Computed properties of Rb2TlTb3S6 (C2/m)

This crystal was modelled from RbTbS2 (R-3m) by replacing 33.3% of the Rb by Tl in an ordered pattern.

Method
Our DFT code relaxed the cell in PBEsol, with our DFT code's soft PAW datasets, plane waves to 420 eV, Gaussian smearing of 0.1 eV. That geometry also served for the hybrid HSE06 (VASP). A copy was also relaxed with the machine-learned potential MACE-MPA-0+D3(BJ).

Computing times, on virtual CPUs of a shared AMD EPYC server
Method | k-points | One run
PBEsol (our DFT code) | 6×6×5 | 62 s on 12 CPUs
r2SCAN (our DFT code) | 6×6×5 | 74 s on 16 CPUs
HISS (our DFT code) | 3×3×2 | 8.8 min on 6 CPUs
HSE06 (VASP) | 3×3×2 | not given
MACE-MPA-0+D3(BJ) | n/a | under 1 s on 1 CPU
One run is the wall time to compute the 12-atom cell from scratch, at fixed geometry with those k-points, plus any analysis of its bands, orbitals and charges, which differs between methods.

Spin-orbit coupling is left out of the properties listed below, though the crystal holds Tl. The formation energy's elemental references include the S8 molecule. PBEsol: Without U the 4f levels lie too near the Fermi level. HSE06: An open 4f shell can settle in one of several states. The spins were started parallel, and another order may lie lower.

Properties
Band gap (eV): PBEsol gives 0.18, HSE06 gives 3.05
Formation energy (eV/atom): PBEsol gives −1.755, MACE-MPA-0+D3(BJ) gives −1.875
Spin moment per atom (μB): PBEsol gives 1.50, HSE06 gives 1.50
Volume per atom (Å³): PBEsol gives 26.12, MACE-MPA-0+D3(BJ) gives 26.50
Bulk modulus (GPa): MACE-MPA-0+D3(BJ) gives 43

The PBEsol gap is so narrow that the bands may be crossed or inverted.

Stability
At 0 K, MACE-MPA-0+D3(BJ) finds no imaginary vibration in a supercell of 48 atoms.

Structure
Monoclinic, C2/m (No. 12), with a = 6.957 Å, b = 12.048 Å, c = 7.831 Å, β = 107.2°
S 4i (0.229, 0, 0.696), 8j (0.267, 0.1652, 0.304)
Tl 2a (0, 0, 0)
Rb 4g (0, 0.3333, 0)
Tb 2d (0, 1/2, 1/2), 4h (0, 0.1665, 1/2)

Rb has 6 S at 3.26 Å; Tb has 6 S at 2.73 to 2.76 Å; Tl has 6 S at 3.23 Å.